Relaxed structures: YSn2

Biaxial strain was applied to YSn2 in the (001) plane. Positive strain is tensile. The atoms and the rest of the lattice relaxed, so that the only stress is the imposed one.

YSn2 (Cmcm), relaxed in r2SCAN (VASP):
{"group": "Cmcm", "cell": {"a": 4.405, "b": 16.606, "c": 4.326}, "sites": [["Sn", "4c", 0, 0.2519, 0.75], ["Sn", "4c", 0, 0.4391, 0.25], ["Y", "4c", 0, 0.1004, 0.25]]}

YSn2 (Cmcm), relaxed in PBEsol (VASP):
{"group": "Cmcm", "cell": {"a": 4.375, "b": 16.147, "c": 4.295}, "sites": [["Sn", "4c", 0, 0.2512, 0.25], ["Sn", "4c", 0, 0.4363, 0.75], ["Y", "4c", 0, 0.0986, 0.75]]}

YSn2 (Cmcm), relaxed in LDA (SIESTA):
{"group": "Cmcm", "cell": {"a": 4.337, "b": 16.094, "c": 4.268}, "sites": [["Sn", "4c", 0, 0.2514, 0.25], ["Sn", "4c", 0, 0.4366, 0.75], ["Y", "4c", 0, 0.0989, 0.75]]}

YSn2 (Cmcm), -1.2% biaxial strain in the (001) plane, relaxed in r2SCAN (VASP):
{"group": "Cmcm", "cell": {"a": 4.352, "b": 16.406, "c": 4.363}, "sites": [["Sn", "4c", 0, 0.2512, 0.25], ["Sn", "4c", 0, 0.4385, 0.75], ["Y", "4c", 0, 0.1, 0.75]]}

YSn2 (Cmcm), -1.2% biaxial strain in the (001) plane, relaxed in PBEsol (VASP):
{"group": "Cmcm", "cell": {"a": 4.322, "b": 15.953, "c": 4.334}, "sites": [["Sn", "4c", 0, 0.2505, 0.25], ["Sn", "4c", 0, 0.4358, 0.75], ["Y", "4c", 0, 0.0983, 0.75]]}

YSn2 (Cmcm), -1.2% biaxial strain in the (001) plane, relaxed in LDA (SIESTA):
{"group": "Cmcm", "cell": {"a": 4.285, "b": 15.9, "c": 4.306}, "sites": [["Sn", "4c", 0, 0.2506, 0.75], ["Sn", "4c", 0, 0.4362, 0.25], ["Y", "4c", 0, 0.0986, 0.25]]}

YSn2 (Cmcm), +1.2% biaxial strain in the (001) plane, relaxed in r2SCAN (VASP):
{"group": "Cmcm", "cell": {"a": 4.458, "b": 16.805, "c": 4.29}, "sites": [["Sn", "4c", 0, 0.2524, 0.25], ["Sn", "4c", 0, 0.4396, 0.75], ["Y", "4c", 0, 0.1008, 0.75]]}

YSn2 (Cmcm), +1.2% biaxial strain in the (001) plane, relaxed in PBEsol (VASP):
{"group": "Cmcm", "cell": {"a": 4.427, "b": 16.341, "c": 4.259}, "sites": [["Sn", "4c", 0, 0.2519, 0.75], ["Sn", "4c", 0, 0.4367, 0.25], ["Y", "4c", 0, 0.0989, 0.25]]}

YSn2 (Cmcm), +1.2% biaxial strain in the (001) plane, relaxed in LDA (SIESTA):
{"group": "Cmcm", "cell": {"a": 4.389, "b": 16.287, "c": 4.231}, "sites": [["Sn", "4c", 0, 0.252, 0.75], ["Sn", "4c", 0, 0.437, 0.25], ["Y", "4c", 0, 0.0992, 0.25]]}

YSn2 (Cmcm), +2.4% biaxial strain in the (001) plane, relaxed in r2SCAN (VASP):
{"group": "Cmcm", "cell": {"a": 4.51, "b": 17.004, "c": 4.252}, "sites": [["Sn", "4c", 0, 0.2527, 0.25], ["Sn", "4c", 0, 0.44, 0.75], ["Y", "4c", 0, 0.1013, 0.75]]}

YSn2 (Cmcm), +2.4% biaxial strain in the (001) plane, relaxed in PBEsol (VASP):
{"group": "Cmcm", "cell": {"a": 4.48, "b": 16.534, "c": 4.22}, "sites": [["Sn", "4c", 0, 0.2522, 0.75], ["Sn", "4c", 0, 0.4372, 0.25], ["Y", "4c", 0, 0.0993, 0.25]]}

YSn2 (Cmcm), +2.4% biaxial strain in the (001) plane, relaxed in LDA (SIESTA):
{"group": "Cmcm", "cell": {"a": 4.442, "b": 16.48, "c": 4.193}, "sites": [["Sn", "4c", 0, 0.2523, 0.75], ["Sn", "4c", 0, 0.4373, 0.25], ["Y", "4c", 0, 0.0995, 0.25]]}

YSn2 (Cmcm), +2.4% biaxial strain in the (001) plane, other dimensions held, relaxed in r2SCAN (VASP):
{"group": "Cmcm", "cell": {"a": 4.51, "b": 17.004, "c": 4.326}, "sites": [["Sn", "4c", 0, 0.2525, 0.25], ["Sn", "4c", 0, 0.4402, 0.75], ["Y", "4c", 0, 0.1012, 0.75]]}

YSn2 (Cmcm), +2.4% biaxial strain in the (001) plane, other dimensions held, relaxed in PBEsol (VASP):
{"group": "Cmcm", "cell": {"a": 4.48, "b": 16.534, "c": 4.296}, "sites": [["Sn", "4c", 0, 0.252, 0.75], ["Sn", "4c", 0, 0.4373, 0.25], ["Y", "4c", 0, 0.0992, 0.25]]}

YSn2 (Cmcm), +2.4% biaxial strain in the (001) plane, other dimensions held, relaxed in LDA (SIESTA):
{"group": "Cmcm", "cell": {"a": 4.442, "b": 16.48, "c": 4.268}, "sites": [["Sn", "4c", 0, 0.2522, 0.75], ["Sn", "4c", 0, 0.4375, 0.25], ["Y", "4c", 0, 0.0994, 0.25]]}
